Computed properties of Cd6ZnTe7 (Cm)

The starting structure is that of CdTe (F-43m), with 1/7 of the Cd replaced by Zn in one ordered arrangement.

Method
Structure relaxed by r2SCAN in the program VASP. Relaxed separately: PBEsol (VASP) and the machine-learned potential MACE-MPA-0.

Computing times, on virtual CPUs of a shared Intel Xeon server
Method | k-points | One run
r2SCAN (VASP) | 6×6×2 | not given
r2SCAN (GPAW) | 6×6×2 | 46 min on 8 CPUs
PBEsol (VASP) | 6×6×2 | not given
mBJ (VASP) | 6×6×2 | not given
MACE-MPA-0 | n/a | under 1 s on 1 CPU
One run is the wall time to compute the 14-atom cell from scratch, at fixed geometry with those k-points, plus any analysis of its bands, orbitals and charges, which differs between methods.

Properties
Method | Formation energy (eV/atom) | Bulk modulus (GPa)
r2SCAN | −0.559 | n/a
PBEsol | −0.377 | n/a
MACE-MPA-0 | −0.489 | 35

Stability
At 0 K, MACE-MPA-0 finds no imaginary vibration in a supercell of 56 atoms.

Structure
The crystal is monoclinic (Cm). Its primitive cell in POSCAR format:
Cd6ZnTe7
1.0
7.6108 -2.2928 -0.0045
7.6108 2.2928 -0.0045
-1.3919 0 13.7273
Zn Cd Te
1 6 7
Direct
0.5726 0.5726 0.2863
0.0001 0.0001 0.009
0.2828 0.2828 0.1464
0.8603 0.8603 0.4246
0.1426 0.1426 0.5634
0.4292 0.4292 0.7165
0.7123 0.7123 0.8552
0.4032 0.4032 0.3182
0.6775 0.6775 0.4523
0.9646 0.9646 0.6066
0.2478 0.2478 0.7454
0.5344 0.5344 0.8979
0.818 0.818 0.0365
0.1046 0.1046 0.1919

Zn has 4 Te at 2.66 to 2.71 Å; Cd has 4 Te at 2.83 to 2.85 Å.